Computed properties of Al2Mo3W2 (R-3m)

Al2Mo3W2 was derived from Ta2W5 (R-3m) by replacing Ta by Al, then replacing 60% of the W by Mo in an ordered pattern.

Structure relaxed by r2SCAN in our DFT code. Relaxed separately: the hybrid HSE06 (our DFT code), PBEsol (our DFT code) and the machine-learned potential PET-OMat-S.

Computing times, on virtual CPUs of a shared Intel Xeon server
Method | k-points | One run
r2SCAN (our DFT code) | 9×9×9 | 2.3 min on 1 CPU
r2SCAN (VASP) | 9×9×9 | not given
PBEsol (our DFT code) | 9×9×9 | 90 s on 1 CPU
rMS-RPBEl (VASP) | 9×9×9 | not given
r2SCAN+D3(BJ) (our DFT code) | 9×9×9 | 55 s on 1 CPU
HSE06 (our DFT code) | 7×7×7 | 64 s on 4 CPUs
HSEsol (our DFT code) | 7×7×7 | 62 s on 4 CPUs
PET-OMat-S | n/a | 1 s on 1 CPU
One run is the wall time to compute the 7-atom cell from scratch, at fixed geometry with those k-points, plus any analysis of its bands, orbitals and charges, which differs between methods.

HSE06 tends to make a metal's bands too wide and its moments too large, so a GGA is often nearer to measurement. The density of states is a broadened average over interpolated bands, and can be 20% or more from the value at the Fermi level itself.

Trigonal, R-3m (No. 166, hexagonal axes), with a = 4.446 Å, c = 19.024 Å
Al 6c (0, 0, 0.2837)
Mo 3a (0, 0, 0), 6c (0, 0, 0.4319)
W 6c (0, 0, 0.1366)

Property | r2SCAN | HSE06 | PBEsol | PET-OMat-S
Formation energy (eV/atom) | −0.053 | −0.034 | −0.038 | −0.053
Volume per atom (Å³) | 15.51 | 15.46 | 15.25 | 15.72
Bulk modulus (GPa) | n/a | n/a | n/a | 201
Density of states within 0.4 eV of E_F (states/eV per atom) | 0.75 | 0.55 | 0.82 | n/a

It has no band gap in r2SCAN, and the states at the Fermi level are mainly Mo d. It has none in HSE06 or HSEsol either.

At 0 K, PET-OMat-S finds no imaginary vibration in a supercell of 56 atoms. Its r2SCAN energy of mixing from Al2W5 and Al2Mo5 in the R-3m structure is −38 meV/atom.